Relaxed structures: LaYAl2O6

A uniaxial stress strained LaYAl2O6 along [110]. Positive strain is tensile. The atoms and the rest of the lattice relaxed, so that the only stress is the imposed one.

LaYAl2O6 (I-42m), -1.2% uniaxial strain along [110], relaxed in PBEsol (Quantum ESPRESSO):
{"group": "Fmm2", "cell": {"a": 7.353, "b": 7.466, "c": 7.57}, "sites": [["Al", "8b", 0.25, 0.25, 0.25], ["La", "4a", 0, 0, 0.0007], ["O", "8b", 0.25, 0.25, 0.0002], ["O", "8c", 0, 0.1988, 0.2623], ["O", "8d", 0.1995, 0, 0.7376], ["Y", "4a", 0, 0, 0.4993]]}

LaYAl2O6 (I-42m), +1.2% uniaxial strain along [110], relaxed in PBEsol (Quantum ESPRESSO):
{"group": "Fmm2", "cell": {"a": 7.42, "b": 7.531, "c": 7.521}, "sites": [["Al", "8b", 0.25, 0.25, 0.25], ["La", "4a", 0, 0, 0.9994], ["O", "8b", 0.25, 0.25, 0.4998], ["O", "8c", 0, 0.199, 0.738], ["O", "8d", 0.1998, 0, 0.2621], ["Y", "4a", 0, 0, 0.5007]]}

LaYAl2O6 (I-42m), +2.4% uniaxial strain along [110], relaxed in PBEsol (Quantum ESPRESSO):
{"group": "Fmm2", "cell": {"a": 7.398, "b": 7.62, "c": 7.498}, "sites": [["Al", "8b", 0.25, 0.25, 0.25], ["La", "4a", 0, 0, 0.9987], ["O", "8b", 0.25, 0.25, 0.4997], ["O", "8c", 0, 0.1985, 0.7382], ["O", "8d", 0.2001, 0, 0.2621], ["Y", "4a", 0, 0, 0.5014]]}

LaYAl2O6 (I-42m), +2.4% uniaxial strain along [110], other dimensions held, relaxed in PBEsol (Quantum ESPRESSO):
{"group": "Fmm2", "cell": {"a": 7.442, "b": 7.62, "c": 7.546}, "sites": [["Al", "8b", 0.25, 0.25, 0.25], ["La", "4a", 0, 0, 0.9989], ["O", "8b", 0.25, 0.25, 0.4998], ["O", "8c", 0, 0.198, 0.7381], ["O", "8d", 0.1992, 0, 0.2622], ["Y", "4a", 0, 0, 0.5011]]}
